BaRu2BiP (I4mm)

This crystal was derived from BaRu2AsP (I4mm) by replacing As by Bi.

r2SCAN: meta-GGA DFT (our DFT code), gave the structure
HSE06: hybrid DFT (our DFT code), relaxed for itself
PBEsol: plane-wave DFT (our DFT code), relaxed for itself
PET-OMAD-S: machine-learned potential, relaxed for itself

Computing times, on virtual CPUs of a shared AMD EPYC server
Method | k-points | One run
r2SCAN (our DFT code) | 9×9×9 | 67 s on 1 CPU
r2SCAN (VASP) | 9×9×9 | not given
PBEsol (our DFT code) | 9×9×9 | 39 s on 1 CPU
rSCAN (VASP) | 9×9×9 | not given
HSE12s (our DFT code) | 7×7×7 | 70 s on 4 CPUs
HSE06 (our DFT code) | 7×7×7 | 1.7 min on 4 CPUs
PET-OMAD-S | n/a | under 1 s on 1 CPU
One run is the wall time to compute the 5-atom cell from scratch, at fixed geometry with those k-points, plus any analysis of its bands, orbitals and charges, which differs between methods.

The formation energy's elemental references include orthorhombic P. HSE06 tends to make a metal's bands too wide and its moments too large, so a GGA is often nearer to measurement. The density of states is a broadened average over interpolated bands, and can be 20% or more from the value at the Fermi level itself.

Property | r2SCAN | HSE06 | PBEsol | PET-OMAD-S
Formation energy (eV/atom) | −0.631 | −0.669 | −0.542 | −0.540
Volume per atom (Å³) | 23.25 | 22.89 | 22.37 | 22.39
Bulk modulus (GPa) | 70 | 69 | 71 | 66
Density of states at E_F (states/eV per atom) | 0.45 | 0.35 | 0.48 | n/a
Shear modulus (GPa) | 33 | 32 | 34 | 40
Debye temperature from elasticity (K) | 233 | 230 | 234 | 254
Highest phonon at Γ (cm⁻¹) | n/a | 371 | 371 | 373

It has no band gap in r2SCAN, and the states at the Fermi level are mainly Ru d. It has none in HSE12s or HSE06 either. r2SCAN-L in the program VASP has no result, as it failed a test of convergence.

At 0 K, PBEsol finds no imaginary vibration at the zone centre.

Tetragonal, I4mm (No. 107), with a = 4.158 Å, c = 13.449 Å
P 2a (0, 0, 0.3441)
Bi 2a (0, 0, 0.6444)
Ru 4b (0, 1/2, 0.2702)
Ba 2a (0, 0, 0.9798)